Relaxed structures: SrF2

In SrF2, one F atom in 16 was replaced by O or S. All runs used one cell of 24 atoms, in which the atoms and the lattice relaxed.

O substituting for F in SrF2 (Fm-3m), 1 in 16, spin-polarized, relaxed in PBEsol (Quantum ESPRESSO):
{"group": "F-43m", "cell": {"a": 11.534}, "sites": [["F", "4a", 0, 0, 0], ["F", "4b", 0, 0, 0.5], ["F", "4c", 0.25, 0.25, 0.25], ["F", "24f", 0, 0, 0.2501], ["F", "24g", 0.0005, 0.25, 0.25], ["O", "4d", 0.25, 0.25, 0.75], ["Sr", "16e", 0.1243, 0.1243, 0.6243], ["Sr", "16e", 0.1249, 0.1249, 0.1249]]}

S substituting for F in SrF2 (Fm-3m), 1 in 16, spin-polarized, relaxed in PBEsol (Quantum ESPRESSO):
{"group": "F-43m", "cell": {"a": 11.741}, "sites": [["F", "4a", 0, 0, 0], ["F", "4b", 0, 0, 0.5], ["F", "4c", 0.25, 0.25, 0.25], ["F", "24f", 0, 0, 0.2535], ["F", "24g", 0.0065, 0.25, 0.25], ["S", "4d", 0.25, 0.25, 0.75], ["Sr", "16e", 0.1171, 0.1171, 0.6171], ["Sr", "16e", 0.1256, 0.1256, 0.1256]]}
